Relaxed structures: Au7AgSn2Sb2

In Au7AgSn2Sb2, one Sn atom in 8 was replaced by Al or Ge. All runs used one cell of 48 atoms, in which the atoms and the lattice relaxed.

Au7AgSn2Sb2 (C2/m), relaxed in PBEsol:
{"group": "C2/m", "cell": {"a": 5.702, "b": 5.705, "c": 16.544, "beta": 99.81}, "sites": [["Ag", "2a", 0, 0, 0], ["Au", "2b", 0, 0.5, 0], ["Au", "4i", 0.2028, 0.5, 0.4065], ["Au", "8j", 0.1856, 0.2498, 0.8706], ["Sb", "4i", 0.2134, 0, 0.4274], ["Sn", "4i", 0.1205, 0.5, 0.2435]]}

Al substituting for Sn in Au7AgSn2Sb2 (C2/m), 1 in 8, relaxed in PBEsol:
48
Lattice="0.0026 -8.0431 0.0022 8.0431 -0.0026 -0.0022 -2.0144 -2.0144 16.2498" pbc="T T T"
Au 2.01 -8.046 2.097
Au 6.031 -8.048 2.107
Au 0 -6.035 2.097
Au 4.023 -6.037 2.087
Au 2.009 -4.022 2.087
Au 6.031 -4.024 2.096
Au -0.002 -2.014 2.107
Au 4.022 -2.015 2.096
Sn 2.017 -6.029 3.962
Sn 6.03 -6.03 3.967
Sn 2.016 -2.015 3.967
Sn 6.029 -2.017 3.971
Au 2.019 -6.027 6.625
Au 6.023 -6.026 6.627
Au 2.02 -2.023 6.627
Au 6.02 -2.025 6.632
Sb -0.003 -8.049 6.94
Sb 4.02 -8.046 6.916
Sb 0 -4.025 6.916
Sb 4.02 -4.025 7.112
Sb 2.035 -6.01 9.346
Sb 6.013 -6.013 9.346
Sb 2.033 -2.033 9.346
Sb 6.008 -2.037 9.351
Au 0.001 -8.045 9.637
Au 4.023 -8.044 9.619
Au 0.001 -4.023 9.619
Au 4.02 -4.026 9.901
Sn -0.001 -8.047 12.284
Sn 4.019 -8.05 12.266
Sn -0.004 -4.027 12.266
Al 4.019 -4.027 12.379
Au 2.021 -8.046 14.135
Au 6.02 -8.045 14.132
Au 0 -6.024 14.135
Au 4.021 -6 14.063
Au 2.046 -4.025 14.063
Au 5.994 -4.024 14.063
Au 4.022 -2.052 14.063
Au 0.001 -2.026 14.132
Au 4.021 -8.05 16.229
Au -0.004 -8.049 16.234
Ag 2.016 -6.03 16.222
Ag 6.022 -6.031 16.222
Au -0.005 -4.024 16.229
Au 4.02 -4.026 16.229
Ag 2.015 -2.024 16.222
Ag 6.021 -2.025 16.222

Al substituting for Sn in Au7AgSn2Sb2 (C2/m), 1 in 8, relaxed in r2SCAN:
48
Lattice="-0.0027 -8.1443 0.0007 8.1443 0.0027 -0.0007 -2.038 -2.038 16.2692" pbc="T T T"
Au 2.029 -8.147 2.119
Au 6.101 -8.146 2.13
Au -0.006 -6.113 2.119
Au 4.07 -6.111 2.112
Au 2.03 -4.071 2.112
Au 6.102 -4.07 2.122
Au -0.005 -2.04 2.13
Au 4.072 -2.039 2.122
Sn 2.037 -6.105 3.961
Sn 6.103 -6.104 3.968
Sn 2.038 -2.039 3.968
Sn 6.103 -2.038 3.974
Au 2.037 -6.104 6.64
Au 6.098 -6.101 6.644
Au 2.04 -2.043 6.644
Au 6.098 -2.044 6.651
Sb 4.068 -8.149 6.922
Sb -0.007 -4.073 6.922
Sb -0.004 -8.146 6.956
Sb 4.062 -4.08 7.103
Sb 2.061 -6.08 9.36
Sb 6.084 -6.077 9.362
Sb 2.064 -2.058 9.362
Sb 6.087 -2.055 9.368
Au 4.07 -8.14 9.626
Au 0.002 -4.071 9.626
Au -0.002 -8.144 9.654
Au 4.072 -4.07 9.894
Sn -0.003 -8.145 12.315
Sn 4.067 -8.143 12.286
Sn -0.002 -4.074 12.286
Al 4.072 -4.07 12.379
Au 4.072 -6.06 14.044
Au 2.082 -4.07 14.044
Au 6.063 -4.066 14.044
Au 4.076 -2.079 14.044
Au 2.048 -8.141 14.139
Au 6.09 -8.138 14.138
Au 0 -6.093 14.139
Au 0.004 -2.052 14.138
Ag 2.043 -6.099 16.241
Ag 6.094 -6.097 16.242
Au 4.07 -4.071 16.245
Ag 2.045 -2.047 16.242
Ag 6.096 -2.046 16.241
Au -0.006 -8.147 16.258
Au 4.069 -8.145 16.251
Au -0.004 -4.072 16.251

Ge substituting for Sn in Au7AgSn2Sb2 (C2/m), 1 in 8, relaxed in PBEsol:
48
Lattice="0.004 -8.0669 0.0058 8.0669 -0.004 -0.0058 -2.0272 -2.0272 16.1896" pbc="T T T"
Au 2.019 -8.07 2.093
Au 6.053 -8.07 2.097
Au 0.001 -6.052 2.093
Au 4.039 -6.053 2.075
Au 2.018 -4.032 2.075
Au 6.051 -4.036 2.078
Au 0.001 -2.018 2.097
Au 4.034 -2.02 2.078
Sn 2.029 -6.042 3.943
Sn 6.048 -6.043 3.945
Sn 2.028 -2.023 3.945
Sn 6.044 -2.027 3.947
Au 2.03 -6.041 6.599
Au 6.034 -6.043 6.601
Au 2.027 -2.037 6.601
Au 6.032 -2.039 6.602
Sb -0.001 -8.072 6.902
Sb 4.032 -8.073 6.887
Sb -0.002 -4.039 6.887
Sb 4.03 -4.04 7.109
Sb 2.018 -6.052 9.308
Sb 6.039 -6.053 9.31
Sb 2.018 -2.031 9.31
Sb 6.039 -2.032 9.309
Au -0.003 -8.074 9.596
Au 4.029 -8.075 9.584
Au -0.004 -4.041 9.584
Au 4.027 -4.044 9.861
Sn -0.008 -8.079 12.24
Sn 4.023 -8.081 12.222
Sn -0.01 -4.048 12.222
Ge 4.022 -4.048 12.374
Au 4.027 -6.043 14.025
Au 2.028 -4.044 14.025
Au 6.021 -4.045 14.021
Au 4.026 -2.049 14.021
Au 2.015 -8.079 14.083
Au 6.036 -8.08 14.078
Au -0.008 -6.055 14.083
Au -0.009 -2.034 14.078
Au -0.01 -8.081 16.179
Au 4.029 -8.082 16.158
Ag 2.016 -6.055 16.16
Ag 6.034 -6.056 16.162
Au -0.011 -4.042 16.158
Au 4.026 -4.045 16.167
Ag 2.014 -2.036 16.162
Ag 6.032 -2.039 16.163

Ge substituting for Sn in Au7AgSn2Sb2 (C2/m), 1 in 8, relaxed in r2SCAN:
48
Lattice="-0.003 -8.1759 0.004 8.1759 0.003 -0.004 -2.0527 -2.0527 16.2011" pbc="T T T"
Au 2.037 -8.178 2.111
Au 6.127 -8.175 2.122
Au -0.006 -6.136 2.111
Au 4.088 -6.133 2.093
Au 2.04 -4.085 2.093
Au 6.128 -4.086 2.101
Au -0.002 -2.046 2.122
Au 4.087 -2.045 2.101
Sn 2.051 -6.122 3.937
Sn 6.123 -6.119 3.942
Sn 2.054 -2.05 3.942
Sn 6.122 -2.051 3.946
Au 2.05 -6.123 6.608
Au 6.113 -6.122 6.612
Au 2.051 -2.06 6.612
Au 6.115 -2.058 6.616
Sb -0.011 -8.183 6.912
Sb 4.077 -8.179 6.892
Sb -0.006 -4.096 6.892
Sb 4.082 -4.091 7.102
Sb 2.042 -6.131 9.315
Sb 6.123 -6.128 9.319
Sb 2.045 -2.05 9.319
Sb 6.127 -2.046 9.321
Au -0.006 -8.179 9.606
Au 4.08 -8.177 9.588
Au -0.004 -4.093 9.588
Au 4.081 -4.092 9.848
Sn 4.074 -8.182 12.238
Sn -0.01 -4.099 12.238
Sn -0.011 -8.184 12.264
Ge 4.078 -4.095 12.376
Au 4.082 -6.111 14.006
Au 2.062 -4.091 14.006
Au 6.098 -4.09 14.004
Au 4.083 -2.075 14.004
Au 2.043 -8.181 14.079
Au 6.112 -8.179 14.076
Au -0.008 -6.13 14.079
Au -0.006 -2.061 14.076
Au -0.014 -8.186 16.191
Au 4.08 -8.184 16.168
Ag 2.044 -6.129 16.171
Ag 6.112 -6.127 16.175
Au -0.011 -4.093 16.168
Au 4.081 -4.092 16.183
Ag 2.046 -2.061 16.175
Ag 6.113 -2.06 16.177
